Relaxed structures: Ag2TeS

One point defect at a time was put into Ag2TeS: Ag vacancy (next to 3 Ag, 1 S and 2 Te); Ag vacancy (next to 2 S); H interstitial. The perfect cell has 32 atoms. Its lattice was held, and the atoms relaxed.

Ag2TeS (Cmc21), relaxed in r2SCAN:
{"group": "Cmc2_1", "cell": {"a": 4.546, "b": 10.39, "c": 8.437}, "sites": [["Ag", "4a", 0, 0.1123, 0.0004], ["Ag", "4a", 0, 0.2785, 0.3085], ["S", "4a", 0, 0.3263, 0.85], ["Te", "4a", 0, 0.4784, 0.0849]]}

A neutral Ag vacancy (next to 3 Ag, 1 S and 2 Te) in Ag2TeS (Cmc21), 32-atom cell, relaxed in r2SCAN:
31
Lattice="-9.0924 0 0 4.5462 0 8.4374 4.5462 10.3904 0" pbc="T T T"
Ag -4.55 1.175 0.004
Ag 0.004 1.175 0.004
Ag 2.273 6.248 0.073
Te -2.273 10.096 0.624
Te -4.411 5.047 0.658
Te -0.136 5.047 0.658
Te 2.273 10.14 0.694
Ag -4.537 2.957 2.538
Ag -0.009 2.957 2.538
Ag 2.273 8.081 2.611
Ag -2.273 8.155 2.643
S 2.273 1.827 2.937
S -2.273 1.795 2.972
S -0.018 7.009 2.966
S 4.564 7.009 2.966
Ag -2.273 4.026 4.175
Ag 2.273 4.054 4.158
Ag -0.001 9.222 4.229
Ag 4.547 9.222 4.229
Te 2.273 0.246 4.911
Te -0.003 5.421 4.923
Te 4.549 5.421 4.923
Te -2.273 0.175 5.006
Ag -2.273 2.316 6.844
Ag 2.273 2.305 6.811
Ag 0.033 7.383 6.983
Ag 4.513 7.383 6.983
S 2.273 8.577 7.1
S 0.015 3.404 7.183
S 4.531 3.404 7.183
S 6.819 8.551 7.179

A neutral Ag vacancy (next to 3 Ag, 1 S and 2 Te) in Ag2TeS (Cmc21), 32-atom cell, relaxed in PBEsol:
31
Lattice="-8.8749 0 0 4.4374 0 8.2346 4.4374 10.3353 0" pbc="T T T"
Ag 2.219 6.26 0.065
Te -4.28 5.085 0.674
Te -0.158 5.085 0.674
Te -2.219 10.107 0.669
Te 2.219 10.147 0.719
Ag -4.433 2.946 2.464
Ag -0.004 2.946 2.464
Ag 2.219 8.046 2.54
Ag -2.219 8.134 2.615
S 2.219 1.787 2.831
S -2.219 1.763 2.867
S -0.022 6.95 2.85
S 4.46 6.95 2.85
Ag 2.219 3.973 4.049
Ag -2.219 3.958 4.061
Ag 0.013 9.114 4.137
Ag 4.425 9.114 4.137
Te 2.219 0.176 4.843
Te -0.003 5.342 4.834
Te 4.44 5.342 4.834
Te -2.219 0.127 4.936
Ag 2.219 2.28 6.639
Ag -2.219 2.312 6.678
Ag 0.027 7.347 6.796
Ag 4.411 7.347 6.796
S 2.219 8.529 6.94
S 0.02 3.415 6.976
S 4.418 3.415 6.976
S 6.656 8.535 6.975
Ag -0.005 1.223 8.229
Ag 4.443 1.223 8.229

A neutral Ag vacancy (next to 2 S) in Ag2TeS (Cmc21), 32-atom cell, relaxed in r2SCAN:
31
Lattice="-9.0924 0 0 4.5462 0 8.4374 4.5462 10.3904 0" pbc="T T T"
Ag -4.579 1.149 0.006
Ag 0.032 1.149 0.006
Ag 2.273 6.353 0.004
Te -4.534 4.976 0.707
Te -0.012 4.976 0.707
Te 2.273 10.175 0.736
Te -2.273 10.149 0.779
Ag -4.549 2.919 2.625
Ag 0.002 2.919 2.625
Ag 2.273 7.997 2.603
S -0.019 7.025 2.907
S 4.565 7.025 2.907
S -2.273 1.822 2.989
S 2.273 1.811 2.997
Ag 0.013 9.216 4.154
Ag 4.533 9.216 4.154
Ag 2.273 4.026 4.251
Ag -2.273 4.053 4.259
Te -2.273 0.22 4.941
Te 2.273 0.178 4.928
Te 0.013 5.497 4.857
Te 4.533 5.497 4.857
Ag 2.273 2.227 6.835
Ag 0.006 7.506 6.81
Ag 4.541 7.506 6.81
Ag -2.273 2.246 6.917
S 0.015 3.378 7.176
S 4.531 3.378 7.176
S 2.273 8.613 7.219
S 6.819 8.588 7.213
Ag 2.273 6.352 8.378

A neutral Ag vacancy (next to 2 S) in Ag2TeS (Cmc21), 32-atom cell, relaxed in PBEsol:
31
Lattice="-8.8749 0 0 4.4374 0 8.2346 4.4374 10.3353 0" pbc="T T T"
Ag -4.465 1.204 0
Ag 0.028 1.204 0
Te -4.429 5.005 0.732
Te -0.009 5.005 0.732
Te -2.219 10.157 0.807
Te 2.219 10.178 0.764
Ag 2.219 7.975 2.538
Ag -4.436 2.911 2.565
Ag -0.002 2.911 2.565
S -0.023 6.96 2.82
S 4.46 6.96 2.82
S -2.219 1.781 2.885
S 2.219 1.78 2.892
Ag 0.011 9.111 4.053
Ag 4.426 9.111 4.053
Ag 2.219 3.941 4.16
Ag -2.219 3.961 4.173
Te 2.219 0.122 4.845
Te 0.013 5.41 4.784
Te 4.424 5.41 4.784
Te -2.219 0.163 4.866
Ag 0.002 7.468 6.64
Ag 4.435 7.468 6.64
Ag 2.219 2.214 6.662
Ag -2.219 2.251 6.719
S 0.014 3.387 6.967
S 4.423 3.387 6.967
S 2.219 8.591 7.026
S 6.656 8.571 7.009
Ag 2.219 6.33 8.115
Ag 6.656 6.373 8.219

A neutral H interstitial in Ag2TeS (Cmc21), 32-atom cell, relaxed in r2SCAN:
33
Lattice="-9.0924 0 0 4.5462 0 8.4374 4.5462 10.3904 0" pbc="T T T"
Ag 0 1.151 0.06
Ag -4.546 1.547 0.117
Ag -2.47 6.235 0.129
Ag 2.47 6.235 0.129
Te -4.546 4.537 0.636
Te 0 4.982 0.658
Te -2.216 10.243 0.736
Te 2.216 10.243 0.736
Ag 0 2.919 2.534
S 0 7.094 2.749
Ag -2.3 8.185 2.664
Ag 2.3 8.185 2.664
Ag -4.546 2.851 2.774
S 4.546 7.134 3.002
S -2.259 1.765 3.094
S 2.259 1.765 3.094
Ag -2.323 4.149 4.062
Ag 2.323 4.149 4.062
Ag 0 9.185 4.188
Ag 4.546 9.218 4.376
Te 0 5.515 4.707
Te 4.546 5.517 4.924
Te -2.319 0.134 5.008
Te 2.319 0.134 5.008
H 0 2.189 5.029
S 0 2.918 6.177
Ag 0 7.385 6.822
Ag -2.344 2.243 6.94
Ag 2.344 2.243 6.94
Ag 4.546 7.457 6.944
S 4.546 3.418 7.127
S 2.264 8.499 7.33
S 6.829 8.499 7.33

A neutral H interstitial in Ag2TeS (Cmc21), 32-atom cell, relaxed in PBEsol:
33
Lattice="-8.8749 0 0 4.4374 0 8.2346 4.4374 10.3353 0" pbc="T T T"
Ag 0 1.193 0.077
Ag -4.437 1.549 0.096
Ag -2.394 6.261 0.131
Ag 2.394 6.261 0.131
Te -4.437 4.544 0.602
Te 0 4.987 0.666
Te -2.157 10.252 0.787
Te 2.157 10.252 0.787
Ag 0 2.905 2.488
Ag -2.242 8.134 2.596
Ag 2.242 8.134 2.596
Ag -4.437 2.821 2.692
S 0 7.045 2.66
S 4.437 7.043 2.843
S -2.202 1.734 3.008
S 2.202 1.734 3.008
Ag -2.256 4.117 3.908
Ag 2.256 4.117 3.908
Ag 0 9.085 4.127
Ag 4.437 9.065 4.253
Te 0 5.456 4.637
H 0 2.234 4.846
Te 4.437 5.438 4.823
Te -2.242 0.076 4.952
Te 2.242 0.076 4.952
S 0 2.938 6.042
Ag 0 7.373 6.672
Ag -2.298 2.213 6.763
Ag 2.298 2.213 6.763
Ag 4.437 7.386 6.793
S 4.437 3.423 6.908
S 2.216 8.486 7.139
S 6.659 8.486 7.139
